Relaxed structures: Te

In pure Te, every Te atom was replaced by S or Se. Each began in the structure of Te, and the atoms and the lattice relaxed within its symmetry.

S (P3121), relaxed in r2SCAN (VASP):
{"group": "P3_121", "cell": {"a": 4.644, "c": 4.382}, "sites": [["S", "3a", 0, 0.1809, "2/3"]]}
